Relaxed structures: La6SnSb

One point defect at a time was put into La6SnSb: Sn vacancy; Sb vacancy. The perfect cell has 32 atoms. Its lattice was held, and the atoms relaxed.

La6SnSb (P4/mmm), relaxed in r2SCAN:
{"group": "P4/mmm", "cell": {"a": 5.023, "c": 10.045}, "sites": [["La", "1a", 0, 0, 0], ["La", "1b", 0, 0, 0.5], ["La", "4i", 0, 0.5, 0.2511], ["Sb", "1d", 0.5, 0.5, 0.5], ["Sn", "1c", 0.5, 0.5, 0]]}

La6SnSb (P4/mmm), relaxed in PBEsol:
{"group": "P4/mmm", "cell": {"a": 4.926, "c": 9.852}, "sites": [["La", "1a", 0, 0, 0], ["La", "1b", 0, 0, 0.5], ["La", "4i", 0, 0.5, 0.2514], ["Sb", "1d", 0.5, 0.5, 0.5], ["Sn", "1c", 0.5, 0.5, 0]]}

A neutral Sn vacancy in La6SnSb (P4/mmm), 32-atom cell, relaxed in r2SCAN:
{"group": "I4/mmm", "cell": {"a": 10.046, "c": 20.09}, "sites": [["La", "8f", 0.25, 0.25, 0.25], ["La", "8h", 0.2427, 0.2427, 0], ["La", "16n", 0, 0.254, 0.1257], ["La", "16n", 0, 0.2572, 0.3714], ["Sb", "4d", 0, 0.5, 0.25], ["Sb", "4e", 0, 0, 0.2515], ["Sn", "2a", 0, 0, 0], ["Sn", "4c", 0, 0.5, 0]]}

A neutral Sn vacancy in La6SnSb (P4/mmm), 32-atom cell, relaxed in PBEsol:
{"group": "I4/mmm", "cell": {"a": 9.852, "c": 19.705}, "sites": [["La", "8f", 0.25, 0.25, 0.25], ["La", "8h", 0.2455, 0.2455, 0.5], ["La", "16n", 0, 0.2508, 0.374], ["La", "16n", 0, 0.2559, 0.1282], ["Sb", "4d", 0, 0.5, 0.25], ["Sb", "4e", 0, 0, 0.248], ["Sn", "2b", 0, 0, 0.5], ["Sn", "4c", 0, 0.5, 0]]}

A neutral Sb vacancy in La6SnSb (P4/mmm), 32-atom cell, relaxed in r2SCAN:
{"group": "I4/mmm", "cell": {"a": 10.046, "c": 20.09}, "sites": [["La", "8f", 0.25, 0.25, 0.25], ["La", "8h", 0.241, 0.241, 0], ["La", "16n", 0, 0.2539, 0.1245], ["La", "16n", 0, 0.2573, 0.373], ["Sb", "2a", 0, 0, 0], ["Sb", "4c", 0, 0.5, 0], ["Sn", "4d", 0, 0.5, 0.25], ["Sn", "4e", 0, 0, 0.2513]]}

A neutral Sb vacancy in La6SnSb (P4/mmm), 32-atom cell, relaxed in PBEsol:
{"group": "I4/mmm", "cell": {"a": 9.852, "c": 19.705}, "sites": [["La", "8f", 0.25, 0.25, 0.25], ["La", "8h", 0.2444, 0.2444, 0], ["La", "16n", 0, 0.2501, 0.1244], ["La", "16n", 0, 0.2563, 0.3736], ["Sb", "2a", 0, 0, 0], ["Sb", "4c", 0, 0.5, 0], ["Sn", "4d", 0, 0.5, 0.25], ["Sn", "4e", 0, 0, 0.2519]]}
